Relaxed structures: TaMoSe4

In a sheet of TaMoSe4, one Se atom in 24 (next to 3 Ta) was replaced by Cl or Sb. All runs used one cell of 36 atoms, in which the atoms and the in-plane lattice relaxed.

A sheet of TaMoSe4, relaxed in r2SCAN:
36
Lattice="11.7426 0 0 0 10.1955 0 0 0 16.4713" pbc="T T F"
Se 7.746 0 6.544
Se 7.746 3.398 6.544
Se 7.746 6.797 6.544
Se 2.026 0 6.563
Se 4.907 1.699 6.608
Se 10.779 1.699 6.629
Se 2.026 3.398 6.563
Se 4.907 5.098 6.608
Se 10.779 5.098 6.629
Se 2.026 6.797 6.563
Se 4.907 8.496 6.608
Se 10.779 8.496 6.629
Mo 3.956 0 8.243
Ta 9.612 0 8.243
Ta 1.088 1.699 8.243
Mo 6.841 1.699 8.243
Mo 3.956 3.398 8.243
Ta 9.612 3.398 8.243
Ta 1.088 5.098 8.243
Mo 6.841 5.098 8.243
Mo 3.956 6.797 8.243
Ta 9.612 6.797 8.243
Ta 1.088 8.496 8.243
Mo 6.841 8.496 8.243
Se 2.026 0 9.923
Se 7.746 0 9.942
Se 4.907 1.699 9.877
Se 10.779 1.699 9.857
Se 2.026 3.398 9.923
Se 7.746 3.398 9.942
Se 4.907 5.098 9.877
Se 10.779 5.098 9.857
Se 2.026 6.797 9.923
Se 7.746 6.797 9.942
Se 4.907 8.496 9.877
Se 10.779 8.496 9.857

A sheet of TaMoSe4, relaxed in PBEsol:
36
Lattice="11.5724 0 0 0 10.0344 0 0 0 16.4713" pbc="T T F"
Se 7.624 0 6.537
Se 7.624 3.345 6.537
Se 7.624 6.69 6.537
Se 2.006 0 6.55
Se 4.835 1.672 6.597
Se 10.62 1.672 6.618
Se 2.006 3.345 6.55
Se 4.835 5.017 6.597
Se 10.62 5.017 6.618
Se 2.006 6.69 6.55
Se 4.835 8.362 6.597
Se 10.62 8.362 6.618
Mo 3.9 0 8.243
Ta 9.485 0 8.243
Ta 1.07 1.672 8.243
Mo 6.739 1.672 8.243
Mo 3.9 3.345 8.243
Ta 9.485 3.345 8.243
Ta 1.07 5.017 8.243
Mo 6.739 5.017 8.243
Mo 3.9 6.69 8.243
Ta 9.485 6.69 8.243
Ta 1.07 8.362 8.243
Mo 6.739 8.362 8.243
Se 2.006 0 9.935
Se 7.624 0 9.948
Se 4.835 1.672 9.888
Se 10.62 1.672 9.867
Se 2.006 3.345 9.935
Se 7.624 3.345 9.948
Se 4.835 5.017 9.888
Se 10.62 5.017 9.867
Se 2.006 6.69 9.935
Se 7.624 6.69 9.948
Se 4.835 8.362 9.888
Se 10.62 8.362 9.867

Cl substituting for Se (next to 3 Ta) in a sheet of TaMoSe4, 1 in 24, relaxed in r2SCAN:
36
Lattice="11.7101 0 0 0 10.1498 0 0 0 16.4713" pbc="T T F"
Se 2.036 3.384 6.548
Se 7.729 3.392 6.543
Se 7.724 6.767 6.549
Se 2.036 10.149 6.548
Se 7.729 10.141 6.543
Se 4.902 1.692 6.616
Se 10.747 1.692 6.643
Se 4.898 5.075 6.616
Se 10.737 5.079 6.613
Se 2.018 6.767 6.552
Se 4.898 8.458 6.616
Se 10.737 8.454 6.613
Ta 1.122 1.692 8.207
Ta 9.584 3.401 8.229
Ta 1.069 5.075 8.237
Mo 3.942 6.767 8.25
Ta 9.579 6.767 8.249
Ta 1.069 8.458 8.237
Ta 9.584 10.132 8.229
Mo 3.943 -0.001 8.252
Mo 6.835 1.692 8.251
Mo 3.943 3.384 8.252
Mo 6.827 5.072 8.257
Mo 6.827 8.461 8.257
Cl 10.721 1.692 9.785
Se 2.006 0.007 9.923
Se 4.899 1.692 9.888
Se 2.006 3.376 9.923
Se 4.891 5.076 9.891
Se 10.746 5.059 9.869
Se 2.005 6.767 9.929
Se 4.891 8.457 9.891
Se 10.746 8.474 9.869
Se 7.74 0.001 9.955
Se 7.74 3.382 9.955
Se 7.731 6.767 9.961

Cl substituting for Se (next to 3 Ta) in a sheet of TaMoSe4, 1 in 24, relaxed in PBEsol:
36
Lattice="11.5334 0 0 0 9.9911 0 0 0 16.4713" pbc="T T F"
Se 2.008 3.334 6.54
Se 7.604 3.336 6.535
Se 2.002 6.661 6.537
Se 7.6 6.661 6.542
Se 2.008 9.988 6.54
Se 7.604 9.986 6.535
Se 4.822 1.665 6.605
Se 10.584 1.665 6.616
Se 4.823 4.994 6.606
Se 10.574 4.999 6.601
Se 4.823 8.327 6.606
Se 10.574 8.322 6.601
Ta 1.091 1.665 8.211
Ta 9.452 3.349 8.229
Ta 1.052 5.005 8.24
Ta 9.447 6.661 8.248
Ta 1.052 8.317 8.24
Ta 9.452 9.973 8.229
Mo 3.883 0 8.254
Mo 6.727 1.665 8.251
Mo 3.883 3.33 8.254
Mo 6.723 4.99 8.257
Mo 3.885 6.661 8.252
Mo 6.723 8.332 8.257
Cl 10.562 1.665 9.759
Se 1.98 0.003 9.937
Se 4.822 1.665 9.902
Se 1.98 3.327 9.937
Se 4.818 4.995 9.905
Se 10.581 4.982 9.884
Se 1.989 6.661 9.949
Se 4.818 8.326 9.905
Se 10.581 8.339 9.884
Se 7.617 0.002 9.963
Se 7.617 3.328 9.963
Se 7.608 6.661 9.967

Sb substituting for Se (next to 3 Ta) in a sheet of TaMoSe4, 1 in 24, relaxed in r2SCAN:
36
Lattice="11.8002 0 0 0 10.1297 0 0 0 16.4713" pbc="T T F"
Se 2.04 3.395 6.55
Se 7.775 3.398 6.512
Se 2.04 10.112 6.55
Se 7.775 10.109 6.512
Se 4.919 1.688 6.581
Se 10.875 1.688 6.613
Se 4.919 5.08 6.591
Se 10.82 5.063 6.633
Se 2.018 6.753 6.576
Se 7.802 6.753 6.562
Se 4.919 8.427 6.591
Se 10.82 8.443 6.633
Ta 9.643 0.091 8.185
Ta 1.157 1.688 8.245
Mo 6.868 1.688 8.205
Ta 9.643 3.286 8.185
Mo 3.979 3.387 8.226
Ta 1.081 5.052 8.248
Mo 6.849 5.07 8.229
Mo 3.963 6.753 8.241
Mo 6.849 8.436 8.229
Ta 1.081 8.454 8.248
Mo 3.979 10.119 8.226
Ta 9.685 6.753 8.26
Se 2.067 -0.001 9.926
Se 7.774 0.014 9.901
Se 4.943 1.688 9.852
Se 2.067 3.377 9.926
Se 7.774 3.363 9.901
Se 10.831 5.004 9.867
Se 4.927 5.066 9.873
Se 2.025 6.753 9.927
Se 7.775 6.753 9.929
Se 4.927 8.44 9.873
Se 10.831 8.502 9.867
Sb 10.864 1.688 10.265

Sb substituting for Se (next to 3 Ta) in a sheet of TaMoSe4, 1 in 24, relaxed in PBEsol:
36
Lattice="11.6244 0 0 0 9.9073 0 0 0 16.4713" pbc="T T F"
Se 2.021 3.336 6.518
Se 7.651 3.325 6.495
Se 1.999 6.605 6.542
Se 2.021 9.873 6.518
Se 7.651 9.885 6.495
Se 4.838 1.651 6.561
Se 10.71 1.651 6.563
Se 4.852 4.974 6.579
Se 10.652 4.954 6.629
Se 7.703 6.605 6.567
Se 4.852 8.236 6.579
Se 10.652 8.256 6.629
Ta 9.494 0.097 8.176
Ta 1.155 1.651 8.196
Mo 6.753 1.651 8.202
Ta 9.494 3.205 8.176
Mo 3.916 3.316 8.222
Mo 6.748 4.959 8.237
Mo 3.899 6.605 8.244
Mo 6.748 8.251 8.237
Mo 3.916 9.894 8.222
Ta 1.055 4.972 8.256
Ta 9.566 6.605 8.282
Ta 1.055 8.238 8.256
Se 2.033 0.009 9.929
Se 7.648 0.021 9.915
Se 4.861 1.651 9.865
Se 2.033 3.293 9.929
Se 7.648 3.281 9.915
Se 10.68 4.851 9.909
Se 4.852 4.953 9.89
Se 7.655 6.605 9.949
Se 4.852 8.257 9.89
Se 10.68 8.359 9.909
Se 2.008 6.605 9.969
Sb 10.7 1.651 10.291
